NaZrPO5 (C2/c)

This crystal was modelled from AgZrPO5 (C2/c) by replacing Ag by Na.

Method
The geometry is from r2SCAN (our DFT code, 500 eV cutoff) under symmetry constraints. Single-point runs followed with the hybrid HSE06 (VASP). Values from PBEsol (our DFT code) and the machine-learned potential SevenNet-l3i5 follow a separate relaxation.

Computing times, on virtual CPUs of a shared AMD EPYC server
Method | k-points | One run
r2SCAN (our DFT code) | 5×5×4 | 59 s on 1 CPU
PBEsol (our DFT code) | 5×5×4 | 36 s on 1 CPU
r2SCAN+D3(BJ) (our DFT code) | 5×5×4 | 62 s on 2 CPUs
RS-DDH (our DFT code) | 3×3×2 | 46 s on 1 CPU
HSE06 (VASP) | 3×3×2 | not given
HSE06+BSE (VASP) | 4×4×3 | not given
SevenNet-l3i5 | n/a | under 1 s on 1 CPU
One run is the wall time to compute the 16-atom cell from scratch, at fixed geometry with those k-points, plus any analysis of its bands, orbitals and charges, which differs between methods. One run of RS-DDH (our DFT code) leaves out the run for its permittivity. Semilocal runs correct the energies, forces and stresses of HSE06 (VASP) for a coarse k-mesh, and a single run's time leaves them out. The time of a method with +BSE in its name includes its semilocal bands and screening, but not the run whose gap it borrows.

The formation energy's elemental references include orthorhombic P. The HSE06 k-mesh is coarse, which can put its gap about 0.05 eV off.

Structure
data_NaZrPO5
_symmetry_space_group_name_H-M 'C2/c'
_symmetry_Int_Tables_number 15
_cell_length_a 6.946
_cell_length_b 8.746
_cell_length_c 7.461
_cell_angle_alpha 90
_cell_angle_beta 115.18
_cell_angle_gamma 90
loop_
_atom_site_label
_atom_site_fract_x
_atom_site_fract_y
_atom_site_fract_z
O1 0 0.0805 0.75
O2 0.0875 0.2239 0.1319
O3 0.1747 0.4314 0.3935
P1 0 0.3252 0.25
Zr1 0 0 0
Na1 0 0.6682 0.25

Na has 3 O at 2.20 to 2.41 Å; Zr has 6 O at 1.99 to 2.16 Å; P has 4 O at 1.54 Å.

Properties
Property | Method and value
Band gap (eV) | r2SCAN gives 4.68, HSE06 gives 5.89, PBEsol gives 4.10
Formation energy (eV/atom) | r2SCAN gives −2.940, PBEsol gives −2.766, SevenNet-l3i5 gives −2.682
Volume per atom (Å³) | r2SCAN gives 12.82, PBEsol gives 12.84, SevenNet-l3i5 gives 13.38
Bulk modulus (GPa) | PBEsol gives 75
Harmonic-mean electron mass (m_e) | r2SCAN gives 1.438, PBEsol gives 1.336
Mean electronic permittivity | r2SCAN gives 3.16, PBEsol gives 3.40
Shear modulus (GPa) | PBEsol gives 25

In r2SCAN the gap is nearly direct; the valence edge is mainly O p; the conduction edge is mainly Zr d. Excitons were added by the Bethe-Salpeter equation (HSE06+BSE, in VASP), on r2SCAN bands moved rigidly to the gap of HSE06. In tests, such excitons' binding energies lay 10 to 90% above those of published calculations. The ions are held still. In a polar crystal their screening weakens the real binding, at times severalfold if it is well under 1 eV. The equation's k-mesh and limited bands can put its refractive index 5% off, or 10% near the absorption edge. HSE06's gap is often 1 to 3 eV too narrow in a wide-gap crystal, and about 1 eV in a thin film, which puts the excitons too low by as much, and an index up to 15% too high. In HSE06+BSE, the lowest direct exciton's binding energy is 1.64 eV, the lowest bright exciton's energy is 4.63 eV and the mean refractive index at 589 nm is 1.86. The binding energy counts from the smallest direct gap, and that exciton is dark or weak.

Stability
At 0 K, r2SCAN finds a vibration that is very soft or unstable.